Relaxed structures: NaBiSSe

In NaBiSSe, every Na atom was replaced by Li or K. Each began in the structure of NaBiSSe, and the atoms and the lattice relaxed within its symmetry.

NaBiSSe (R3m), relaxed in r2SCAN (our DFT code):
{"group": "R3m", "cell": {"a": 4.12, "c": 20.712}, "sites": [["Bi", "3a", 0, 0, 0.4929], ["Na", "3a", 0, 0, 0.0009], ["S", "3a", 0, 0, 0.7494], ["Se", "3a", 0, 0, 0.2424]]}

NaBiSSe (R3m), relaxed in SCAN+rVV10 (VASP):
{"group": "R3m", "cell": {"a": 4.096, "c": 20.457}, "sites": [["Bi", "3a", 0, 0, 0.507], ["Na", "3a", 0, 0, 0.9991], ["S", "3a", 0, 0, 0.252], ["Se", "3a", 0, 0, 0.7562]]}

LiBiSSe (R3m), relaxed in r2SCAN (our DFT code):
{"group": "R3m", "cell": {"a": 4.038, "c": 19.474}, "sites": [["Bi", "3a", 0, 0, 0.4926], ["Li", "3a", 0, 0, 0.0036], ["S", "3a", 0, 0, 0.7408], ["Se", "3a", 0, 0, 0.2488]]}

LiBiSSe (R3m), relaxed in PBEsol (our DFT code):
{"group": "R3m", "cell": {"a": 4.0, "c": 19.132}, "sites": [["Bi", "3a", 0, 0, 0.4925], ["Li", "3a", 0, 0, 0.0031], ["S", "3a", 0, 0, 0.7395], ["Se", "3a", 0, 0, 0.2507]]}

LiBiSSe (R3m), relaxed in SCAN+rVV10 (VASP):
{"group": "R3m", "cell": {"a": 4.009, "c": 19.304}, "sites": [["Bi", "3a", 0, 0, 0.4926], ["Li", "3a", 0, 0, 0.0043], ["S", "3a", 0, 0, 0.739], ["Se", "3a", 0, 0, 0.2499]]}

KBiSSe (R3m), relaxed in PBEsol (our DFT code):
{"group": "R3m", "cell": {"a": 4.164, "c": 22.483}, "sites": [["Bi", "3a", 0, 0, 0.507], ["K", "3a", 0, 0, 0.9997], ["S", "3a", 0, 0, 0.2419], ["Se", "3a", 0, 0, 0.7658]]}

KBiSSe (R3m), relaxed in SCAN+rVV10 (VASP):
{"group": "R3m", "cell": {"a": 4.181, "c": 22.477}, "sites": [["Bi", "3a", 0, 0, 0.5068], ["K", "3a", 0, 0, 0.9996], ["S", "3a", 0, 0, 0.2424], ["Se", "3a", 0, 0, 0.7654]]}
